Computed properties of LiCuAg6O4 (C2)

This crystal was modelled from LiAg3O2 (Ibam) by replacing 50% of the Li by Cu in an ordered pattern.

Method
The geometry is from PBE (VASP, 520 eV cutoff) under symmetry constraints. Single-point runs followed with local-orbital LDA+U (SIESTA; U = 5.5 eV on Cu 3d). Values from the machine-learned potential MACE-MPA-0+D3(BJ) follow a separate relaxation.

Computing times, on virtual CPUs of a shared server
Method | k-points | One run
PBE (VASP) | 5×5×6 | not given
LDA+U (SIESTA) | 5×5×6 | 55 s on 4 CPUs
MACE-MPA-0+D3(BJ) | n/a | under 1 s on 1 CPU
One run is the wall time to compute the 12-atom cell from scratch, at fixed geometry with those k-points, plus any analysis of its bands, orbitals and charges, which differs between methods.

The relaxed crystal lies within 0.1 Å of the higher symmetry I222. In a test of crystals so near a higher symmetry, about one in twenty had stopped over 1 meV per atom short of its minimum. A review of the runs doubts the volume per atom, band gap and harmonic-mean electron mass from PBE (VASP) and LDA+U (SIESTA), as the cell's symmetry or starting geometry may have kept it from a lower structure.

Structure
The crystal is monoclinic (C2). Its primitive cell in POSCAR format:
LiCuAg6O4
1.0
2.9221 -3.1159 -4.8796
2.9221 -3.1159 4.8796
-5.8439 -0.0012 0
Cu Li O Ag
1 1 4 6
Direct
0.5014 0.4986 0.25
0.4999 0.5001 0.75
0.5952 0.7785 0.6972
0.2215 0.4048 0.8028
0.4041 0.2216 0.3233
0.7784 0.5959 0.1767
0.503 0.9916 0.4963
0.9918 0.5034 0.4984
0.4966 0.0082 0.0016
0 0.0004 0.4972
0.9996 0 0.0028
0.0084 0.497 0.0037

Li has 4 O at 2.03 Å; Cu has 4 O at 2.11 to 2.12 Å.

Properties
Property | Method and value
Band gap (eV) | PBE gives 0.03, LDA+U gives 0.32
Formation energy (eV/atom) | PBE gives −0.360, MACE-MPA-0+D3(BJ) gives −0.426
Volume per atom (Å³) | PBE gives 14.81, MACE-MPA-0+D3(BJ) gives 14.08
Bulk modulus (GPa) | MACE-MPA-0+D3(BJ) gives 91
Harmonic-mean electron mass (m_e) | LDA+U gives 0.574

Stability
At 0 K, MACE-MPA-0+D3(BJ) finds no imaginary vibration at the zone centre.